Relaxed structures: TiGeO4

In TiGeO4, every Ti atom was replaced by Si, Zr or W. Each began in the structure of TiGeO4, and the atoms and the lattice relaxed within its symmetry.

TiGeO4 (P-4m2), unstable to distortion according to a learned potential, relaxed in rev-vdW-DF2 (VASP):
{"group": "P-4m2", "cell": {"a": 3.314, "c": 5.426}, "sites": [["Ge", "1a", 0, 0, 0], ["O", "2g", 0, 0.5, 0.1556], ["O", "2g", 0, 0.5, 0.6565], ["Ti", "1c", 0.5, 0.5, 0.5]]}

SiGeO4 (P-4m2), relaxed in rev-vdW-DF2 (VASP):
{"group": "P-4m2", "cell": {"a": 2.939, "c": 7.798}, "sites": [["Ge", "1a", 0, 0, 0], ["O", "2g", 0, 0.5, 0.1276], ["O", "2g", 0, 0.5, 0.6018], ["Si", "1c", 0.5, 0.5, 0.5]]}

ZrGeO4 (P-4m2), unstable to distortion according to a learned potential, relaxed in rev-vdW-DF2 (VASP):
{"group": "P-4m2", "cell": {"a": 3.455, "c": 5.419}, "sites": [["Ge", "1a", 0, 0, 0], ["O", "2g", 0, 0.5, 0.1588], ["O", "2g", 0, 0.5, 0.6826], ["Zr", "1c", 0.5, 0.5, 0.5]]}

WGeO4 (P4/mmm), unstable to distortion according to a learned potential, relaxed in rev-vdW-DF2 (VASP):
{"group": "P4/mmm", "cell": {"a": 3.452, "c": 4.954}, "sites": [["Ge", "1a", 0, 0, 0], ["O", "4i", 0, 0.5, 0.2588], ["W", "1d", 0.5, 0.5, 0.5]]}

SiGeO4 (P-4m2), held on the lattice of TiGeO4, relaxed in rev-vdW-DF2 (VASP):
{"group": "P-4m2", "cell": {"a": 3.314, "c": 5.426}, "sites": [["Ge", "1a", 0, 0, 0], ["O", "2g", 0, 0.5, 0.1463], ["O", "2g", 0, 0.5, 0.622], ["Si", "1c", 0.5, 0.5, 0.5]]}
